Relaxed structures: GeSi15

One point defect at a time was put into GeSi15: Si vacancy (site 12 of 15); Si vacancy (site 13 of 15); Si interstitial. The perfect cell has 48 atoms. Its lattice was held, and the atoms relaxed.

GeSi15 (P3m1), relaxed in PBEsol (GPAW):
{"group": "P3m1", "cell": {"a": 3.841, "c": 25.383}, "sites": [["Ge", "1b", "1/3", "2/3", 0.7659], ["Si", "1b", "1/3", "2/3", 0.0166], ["Si", "1b", "1/3", "2/3", 0.1099], ["Si", "1b", "1/3", "2/3", 0.2657], ["Si", "1b", "1/3", "2/3", 0.359], ["Si", "1b", "1/3", "2/3", 0.5149], ["Si", "1b", "1/3", "2/3", 0.6082], ["Si", "1b", "1/3", "2/3", 0.861], ["Si", "1c", "2/3", "1/3", 0.1412], ["Si", "1c", "2/3", "1/3", 0.2345], ["Si", "1c", "2/3", "1/3", 0.3903], ["Si", "1c", "2/3", "1/3", 0.4836], ["Si", "1c", "2/3", "1/3", 0.6394], ["Si", "1c", "2/3", "1/3", 0.7325], ["Si", "1c", "2/3", "1/3", 0.892], ["Si", "1c", "2/3", "1/3", 0.9853]]}

A neutral Si vacancy (site 12 of 15) in GeSi15 (P3m1), 48-atom cell, relaxed in PBEsol (GPAW):
{"group": "P31m", "cell": {"a": 6.652, "c": 25.383}, "sites": [["Ge", "3c", 0, 0.7181, 0.7572], ["Si", "1a", 0, 0, 0.14], ["Si", "1a", 0, 0, 0.2345], ["Si", "1a", 0, 0, 0.3922], ["Si", "1a", 0, 0, 0.4857], ["Si", "1a", 0, 0, 0.6544], ["Si", "1a", 0, 0, 0.8908], ["Si", "1a", 0, 0, 0.9839], ["Si", "2b", "1/3", "2/3", 0.1405], ["Si", "2b", "1/3", "2/3", 0.2345], ["Si", "2b", "1/3", "2/3", 0.394], ["Si", "2b", "1/3", "2/3", 0.4886], ["Si", "2b", "1/3", "2/3", 0.6426], ["Si", "2b", "1/3", "2/3", 0.7353], ["Si", "2b", "1/3", "2/3", 0.8847], ["Si", "2b", "1/3", "2/3", 0.9799], ["Si", "3c", 0, 0.664, 0.0137], ["Si", "3c", 0, 0.6655, 0.1079], ["Si", "3c", 0, 0.6655, 0.3611], ["Si", "3c", 0, 0.6662, 0.2669], ["Si", "3c", 0, 0.6714, 0.5198], ["Si", "3c", 0, 0.6747, 0.6143], ["Si", "3c", 0, 0.6753, 0.8545]]}

A neutral Si vacancy (site 13 of 15) in GeSi15 (P3m1), 48-atom cell, spin-polarized, relaxed in PBEsol (GPAW):
47
Lattice="0 6.6521 0 -5.7609 -3.3261 0 0 0 25.3834" pbc="T T T"
Si -5.692 -1.42 0.218
Si -1.999 5.232 0.218
Si -3.845 1.984 0.374
Si -5.725 -1.296 2.633
Si -1.966 5.357 2.633
Si -3.845 2.068 2.736
Si -1.906 0.936 3.455
Si -3.845 4.281 3.54
Si -0.024 4.262 3.455
Si -1.917 1.006 5.86
Si -3.845 4.342 5.913
Si -0.013 4.332 5.86
Si -3.845 2.116 6.685
Si -0.012 2.13 6.701
Si -1.918 5.456 6.701
Si -3.845 2.191 9.084
Si -0.007 2.197 9.09
Si -1.922 5.523 9.09
Si -1.924 1.091 9.907
Si -3.845 4.419 9.907
Si -0.006 4.417 9.907
Si -3.845 -2.159 12.309
Si -1.921 1.159 12.295
Si -0.009 4.486 12.295
Si -1.918 -1.043 13.131
Si -3.845 2.271 13.099
Si -0.012 2.283 13.131
Si -1.91 -0.966 15.53
Si -3.845 2.333 15.478
Si -0.02 2.36 15.53
Si -3.845 -2.1 16.264
Si -5.746 1.259 16.368
Si -1.945 1.259 16.368
Si -3.845 -2.023 18.615
Si -5.721 1.353 18.774
Si -1.97 1.353 18.774
Ge -5.735 -0.911 19.545
Ge -1.956 -0.911 19.545
Ge -3.845 2.538 19.767
Si -5.485 -0.975 21.94
Si -2.206 -0.975 21.94
Si -3.845 2.652 22.326
Si -1.845 1.275 22.633
Si -0.084 4.601 22.633
Si -3.845 4.033 24.571
Si -1.929 0.862 24.952
Si 0 4.188 24.952

A neutral Si interstitial in GeSi15 (P3m1), 48-atom cell, spin-polarized, relaxed in PBEsol (GPAW):
{"group": "P31m", "cell": {"a": 6.652, "c": 25.383}, "sites": [["Ge", "3c", 0, 0.3415, 0.7649], ["Si", "1a", 0, 0, 0.8332], ["Si", "3c", 0, 0.3335, 0.3585], ["Si", "3c", 0, 0.3335, 0.2653], ["Si", "3c", 0, 0.3339, 0.5136], ["Si", "3c", 0, 0.3343, 0.11], ["Si", "3c", 0, 0.3347, 0.6069], ["Si", "3c", 0, 0.3363, 0.0167], ["Si", "3c", 0, 0.3574, 0.8611], ["Si", "3c", 0, 0.6668, 0.3895], ["Si", "3c", 0, 0.6669, 0.2343], ["Si", "3c", 0, 0.667, 0.4827], ["Si", "3c", 0, 0.6673, 0.141], ["Si", "3c", 0, 0.6691, 0.6378], ["Si", "3c", 0, 0.6718, 0.9864], ["Si", "3c", 0, 0.6742, 0.7308], ["Si", "3c", 0, 0.6899, 0.8939]]}
